Relaxed structures: Ti9VSi6

One point defect at a time was put into Ti9VSi6: Ti vacancy (site 3 of 4); Ti interstitial; V interstitial. The perfect cell has 32 atoms. Its lattice was held, and the atoms relaxed.

A neutral Ti vacancy (site 3 of 4) in Ti9VSi6 (P312), 32-atom cell, relaxed in r2SCAN:
{"group": "P312", "cell": {"a": 7.413, "c": 10.118}, "sites": [["Si", "6l", 0.0053, 0.3965, 0.6281], ["Si", "6l", 0.0096, 0.4023, 0.1223], ["Ti", "1d", "1/3", "2/3", 0.5], ["Ti", "1e", "2/3", "1/3", 0], ["Ti", "1f", "2/3", "1/3", 0.5], ["Ti", "2i", "2/3", "1/3", 0.2501], ["Ti", "6l", 0.2482, 0.0035, 0.873], ["Ti", "6l", 0.2501, 0.002, 0.3754], ["V", "2h", "1/3", "2/3", 0.2436]]}

A neutral Ti vacancy (site 3 of 4) in Ti9VSi6 (P312), 32-atom cell, relaxed in PBEsol:
{"group": "P312", "cell": {"a": 7.371, "c": 10.041}, "sites": [["Si", "6l", 0.005, 0.3969, 0.628], ["Si", "6l", 0.0112, 0.4042, 0.1209], ["Ti", "1d", "1/3", "2/3", 0.5], ["Ti", "1e", "2/3", "1/3", 0], ["Ti", "1f", "2/3", "1/3", 0.5], ["Ti", "2i", "2/3", "1/3", 0.2494], ["Ti", "6l", 0.2468, 0.0044, 0.8728], ["Ti", "6l", 0.2493, 0.0017, 0.3748], ["V", "2h", "1/3", "2/3", 0.2443]]}

A neutral Ti interstitial in Ti9VSi6 (P312), 32-atom cell, relaxed in r2SCAN:
33
Lattice="7.4125 0 0 -3.7063 6.4195 0 0 0 10.118" pbc="T T T"
Ti -1.058 1.832 1.237
Si 1.468 2.27 1.232
Si -2.234 4.019 1.233
Ti 2.642 4.458 1.237
Ti -3.343 6.353 1.225
V -1.337 6.351 1.237
Si 1.056 6.354 1.234
Ti 3.814 2.076 2.509
Ti 0.106 4.214 2.531
Ti 1.018 1.509 3.746
Ti -2.698 4.775 3.75
Ti 2.022 6.361 3.744
Si -1.347 2.494 3.843
Si 2.32 3.818 3.843
Si -0.647 6.334 3.817
Ti 3.811 2.074 5.032
V 0.104 4.217 5.038
Si 1.55 2.479 6.241
Si -2.125 3.829 6.241
Si 0.886 6.337 6.24
Ti -0.815 1.516 6.283
Ti 2.898 4.769 6.283
Ti -1.776 6.359 6.281
Ti 3.812 2.072 7.523
Ti 0.106 4.218 7.501
Ti 1.017 1.522 8.82
Si -1.355 2.471 8.76
Si 2.346 3.821 8.76
Ti -2.686 4.769 8.82
Si -0.665 6.352 8.787
Ti 2.011 6.353 8.827
Ti 3.815 2.077 10.075
Ti 0.107 4.214 10.076

A neutral Ti interstitial in Ti9VSi6 (P312), 32-atom cell, relaxed in PBEsol:
33
Lattice="7.3715 0 0 -3.6857 6.3839 0 0 0 10.0408" pbc="T T T"
Ti -1.049 1.828 1.227
Si 1.461 2.254 1.222
Si -2.221 4.001 1.222
Ti 2.631 4.428 1.228
Ti -3.355 6.318 1.216
V -1.327 6.316 1.229
Si 1.054 6.319 1.223
Ti 3.794 2.066 2.488
Ti 0.107 4.189 2.505
Ti 1.012 1.497 3.717
Ti -2.684 4.752 3.72
Ti 2.013 6.326 3.718
Si -1.339 2.482 3.812
Si 2.307 3.796 3.812
Si -0.643 6.299 3.783
Ti 3.79 2.062 4.993
V 0.104 4.193 5
Ti -0.807 1.504 6.236
Si 1.543 2.467 6.196
Si -2.111 3.806 6.196
Ti 2.886 4.746 6.235
Ti -1.77 6.323 6.234
Si 0.881 6.301 6.195
Ti 0.105 4.195 7.448
Ti 3.791 2.06 7.465
Si -1.349 2.459 8.694
Si 2.333 3.798 8.694
Si -0.658 6.318 8.725
Ti 1.01 1.509 8.753
Ti -2.672 4.747 8.752
Ti 2.003 6.318 8.756
Ti 3.795 2.066 10
Ti 0.108 4.189 10.001

A neutral V interstitial in Ti9VSi6 (P312), 32-atom cell, relaxed in r2SCAN:
33
Lattice="7.4125 0 0 -3.7063 6.4195 0 0 0 10.118" pbc="T T T"
Si 1.367 2.56 1.105
Si 5.12 3.883 1.109
Si 0.673 6.394 1.131
Ti 1.717 0.005 1.206
Ti 6.418 1.574 1.201
Ti 2.72 4.835 1.201
Ti 3.621 2.143 2.441
Ti -0.081 4.277 2.449
Ti 7.09 0.001 3.74
Ti 1.077 1.896 3.717
Si 5.972 2.342 3.728
Si 2.242 4.086 3.735
Ti 4.795 4.522 3.718
Si -1.021 6.409 3.735
V 1.359 6.412 3.712
Ti 3.621 2.143 4.987
V -0.087 4.276 4.976
Ti 1.714 0.006 6.233
Ti 6.415 1.582 6.238
Ti 2.711 4.834 6.24
Si 0.674 6.399 6.237
Si 1.369 2.555 6.271
Si 5.109 3.886 6.273
Ti 3.625 2.135 7.528
Ti -0.082 4.283 7.523
Ti 5.499 0.003 8.773
Ti 0.841 1.586 8.771
Si 5.89 2.542 8.812
Si 2.146 3.897 8.812
Ti 4.541 4.828 8.775
Si -0.866 6.397 8.813
Ti 3.626 2.138 10.027
V -0.082 4.28 10.023

A neutral V interstitial in Ti9VSi6 (P312), 32-atom cell, relaxed in PBEsol:
33
Lattice="7.3715 0 0 -3.6857 6.3839 0 0 0 10.0408" pbc="T T T"
Si 1.359 2.547 1.097
Si 5.091 3.86 1.099
Si 0.668 6.358 1.128
Ti 1.705 0.004 1.194
Ti 6.383 1.563 1.194
Ti 2.705 4.812 1.194
Ti 3.6 2.132 2.425
Ti -0.083 4.252 2.434
Ti 7.086 0 3.716
Ti 1.067 1.893 3.684
Si 5.939 2.326 3.703
Si 2.227 4.069 3.709
Ti 4.761 4.489 3.682
Si -1.022 6.371 3.708
V 1.349 6.379 3.68
Ti 3.6 2.131 4.945
V -0.087 4.252 4.936
Ti 1.703 0.006 6.192
Ti 6.382 1.568 6.196
Si 1.362 2.543 6.222
Si 5.083 3.862 6.222
Ti 2.7 4.813 6.197
Si 0.668 6.363 6.187
Ti 3.605 2.123 7.469
Ti -0.082 4.259 7.466
Ti 5.473 0.003 8.705
Ti 0.832 1.573 8.703
Si 5.856 2.531 8.744
Si 2.132 3.872 8.743
Ti 4.511 4.805 8.705
Si -0.86 6.362 8.743
V -0.082 4.258 9.946
Ti 3.605 2.125 9.95
